Relaxed structures: MgHg4Te5

One point defect at a time was put into MgHg4Te5: Te vacancy (site 2 of 5); Mg interstitial. The perfect cell has 30 atoms. Its lattice was held, and the atoms relaxed.

MgHg4Te5 (Cm), relaxed in r2SCAN:
{"group": "Cm", "cell": {"a": 15.355, "b": 4.65, "c": 11.332, "beta": 119.69}, "sites": [["Hg", "2a", 0.0015, 0, 0.0023], ["Hg", "2a", 0.1993, 0, 0.797], ["Hg", "2a", 0.3008, 0.5, 0.2007], ["Hg", "2a", 0.3988, 0, 0.5993], ["Mg", "2a", 0.0984, 0.5, 0.3984], ["Te", "2a", 0.0033, 0, 0.2555], ["Te", "2a", 0.0987, 0.5, 0.6462], ["Te", "2a", 0.2013, 0, 0.0495], ["Te", "2a", 0.2968, 0.5, 0.4494], ["Te", "2a", 0.4011, 0, 0.8517]]}

MgHg4Te5 (Cm), relaxed in PBEsol:
{"group": "Cm", "cell": {"a": 15.228, "b": 4.613, "c": 11.237, "beta": 119.71}, "sites": [["Hg", "2a", 0.0009, 0, 0.0011], ["Hg", "2a", 0.1997, 0, 0.7985], ["Hg", "2a", 0.3005, 0.5, 0.2004], ["Hg", "2a", 0.3991, 0, 0.5992], ["Mg", "2a", 0.0986, 0.5, 0.3988], ["Te", "2a", 0.0022, 0, 0.2535], ["Te", "2a", 0.0992, 0.5, 0.6481], ["Te", "2a", 0.201, 0, 0.0498], ["Te", "2a", 0.298, 0.5, 0.4496], ["Te", "2a", 0.4008, 0, 0.851]]}

A neutral Te vacancy (site 2 of 5) in MgHg4Te5 (Cm), 30-atom cell, relaxed in r2SCAN:
29
Lattice="7.6775 -6.9748 -0.0112 7.6775 6.9748 -0.0112 -5.598 0 9.8528" pbc="T T T"
Hg 7.899 -2.481 0.155
Hg 7.899 2.481 0.155
Te 8.358 -4.956 1.287
Te 8.358 4.956 1.287
Te 8.459 0 1.471
Hg 3.354 -2.415 1.969
Hg 3.354 2.415 1.969
Hg 10.99 0 2.661
Te 4.17 0 3.431
Te 4.369 -4.568 3.537
Te 4.369 4.568 3.537
Hg 7.359 -4.702 3.859
Hg 6.911 0 3.901
Hg 7.359 4.702 3.859
Te 7.872 -2.306 5.353
Te 7.872 2.306 5.353
Te 0.112 0 5.544
Mg 2.909 0 5.926
Mg 2.973 -4.707 5.99
Mg 2.973 4.707 5.99
Te 3.565 -2.315 7.389
Te 3.565 2.315 7.389
Te 11.04 0 7.512
Hg 6.317 -2.805 7.618
Hg 6.317 2.805 7.618
Hg -1.574 0 7.933
Hg 7.346 0 8.946
Te -0.568 -2.257 9.456
Te -0.568 2.257 9.456

A neutral Te vacancy (site 2 of 5) in MgHg4Te5 (Cm), 30-atom cell, relaxed in PBEsol:
29
Lattice="7.6141 -6.919 -0.0125 7.6141 6.919 -0.0125 -5.5535 0 9.7682" pbc="T T T"
Hg 7.812 -2.463 0.163
Hg 7.812 2.463 0.163
Te 8.285 -4.94 1.267
Te 8.285 4.94 1.267
Te 8.352 0 1.476
Hg 3.332 -2.354 1.956
Hg 3.332 2.354 1.956
Hg 10.85 0 2.673
Te 4.158 0 3.413
Te 4.308 -4.521 3.511
Te 4.308 4.521 3.511
Hg 7.219 -4.68 3.797
Hg 7.219 4.68 3.797
Hg 6.889 0 3.925
Te 7.809 -2.321 5.291
Te 7.809 2.321 5.291
Te 0.061 0 5.488
Mg 2.851 0 5.879
Mg 2.96 -4.677 5.98
Mg 2.96 4.677 5.98
Te 3.541 -2.283 7.362
Te 3.541 2.283 7.362
Hg 6.284 -2.7 7.584
Te -4.3 0 7.575
Hg 6.284 2.7 7.584
Hg -1.533 0 7.878
Hg 7.557 0 8.444
Te -0.572 -2.254 9.378
Te -0.572 2.254 9.378

A neutral Mg interstitial in MgHg4Te5 (Cm), 30-atom cell, relaxed in r2SCAN:
31
Lattice="7.6775 -6.9748 -0.0112 7.6775 6.9748 -0.0112 -5.598 0 9.8528" pbc="T T T"
Mg 2.776 0 0.476
Te 8.499 -4.741 1.267
Te 8.499 4.741 1.267
Te 8.366 0 1.504
Hg 11.191 0 2.01
Hg 3.514 -2.837 2.295
Hg 3.514 2.837 2.295
Te 4.056 0 3.213
Te 4.436 -4.951 3.796
Hg 7.342 -4.512 3.826
Hg 7.342 4.512 3.826
Te 4.436 4.951 3.796
Hg 6.804 0 3.852
Te 0.375 0 5.09
Te 7.684 -2.243 5.453
Te 7.684 2.243 5.453
Mg 3.02 0 5.813
Mg 2.772 -4.803 6.054
Mg 2.772 4.803 6.054
Te 3.356 -2.368 7.26
Te 3.356 2.368 7.26
Hg -1.166 0 7.385
Te -4.128 0 7.683
Hg 6.127 -2.628 7.856
Hg 6.127 2.628 7.856
Te 6.323 0 9.158
Te -0.826 -2.167 9.483
Te -0.826 2.167 9.483
Hg 9.033 0 9.749
Hg 2.047 -2.28 9.805
Hg 2.047 2.28 9.805

A neutral Mg interstitial in MgHg4Te5 (Cm), 30-atom cell, relaxed in PBEsol:
31
Lattice="7.6141 -6.919 -0.0125 7.6141 6.919 -0.0125 -5.5535 0 9.7682" pbc="T T T"
Mg 2.738 0 0.481
Te 8.423 -4.689 1.286
Te 8.423 4.689 1.286
Te 8.235 0 1.456
Hg 11.002 0 1.862
Hg 3.522 -2.76 2.315
Hg 3.522 2.76 2.315
Te 4.04 0 3.183
Te 4.351 -4.976 3.695
Te 4.351 4.976 3.695
Hg 7.192 -4.543 3.801
Hg 7.192 4.543 3.801
Hg 6.786 0 3.864
Te 0.359 0 5.114
Te 7.587 -2.264 5.382
Te 7.587 2.264 5.382
Mg 3.021 0 5.783
Mg 2.728 -4.763 5.969
Mg 2.728 4.763 5.969
Te 3.343 -2.362 7.206
Te 3.343 2.362 7.206
Hg -1.108 0 7.426
Te -4.067 0 7.578
Hg 6.093 -2.59 7.786
Hg 6.093 2.59 7.786
Te 6.421 0 9.037
Te -0.824 -2.16 9.416
Te -0.824 2.16 9.416
Hg 2.023 -2.293 9.711
Hg 9.089 0 9.701
Hg 2.023 2.293 9.711
